Relaxed structures: Pt4Ni

In Pt4Ni, a fraction x of the Ni atoms was replaced by Co. Every composition used one cell of 15 atoms with 3 of these sites, and the atoms and the lattice relaxed.

Pt4Ni (I4/m), spin-polarized, relaxed in r2SCAN (VASP):
{"group": "I4/m", "cell": {"a": 6.122, "c": 3.888}, "sites": [["Ni", "2a", 0, 0, 0], ["Pt", "8h", 0.1041, 0.7021, 0.5]]}

Pt12Co2Ni (I4/m), spin-polarized, relaxed in PBEsol (VASP):
{"group": "I4/m", "cell": {"a": 6.084, "c": 11.548}, "sites": [["Co", "4e", 0, 0, 0.3327], ["Ni", "2a", 0, 0, 0], ["Pt", "8h", 0.1028, 0.2967, 0.5], ["Pt", "16i", 0.1039, 0.2974, 0.1669]]}

Pt4Co (I4/m), spin-polarized, relaxed in r2SCAN (VASP):
{"group": "I4/m", "cell": {"a": 6.141, "c": 3.899}, "sites": [["Co", "2a", 0, 0, 0], ["Pt", "8h", 0.1035, 0.7023, 0.5]]}
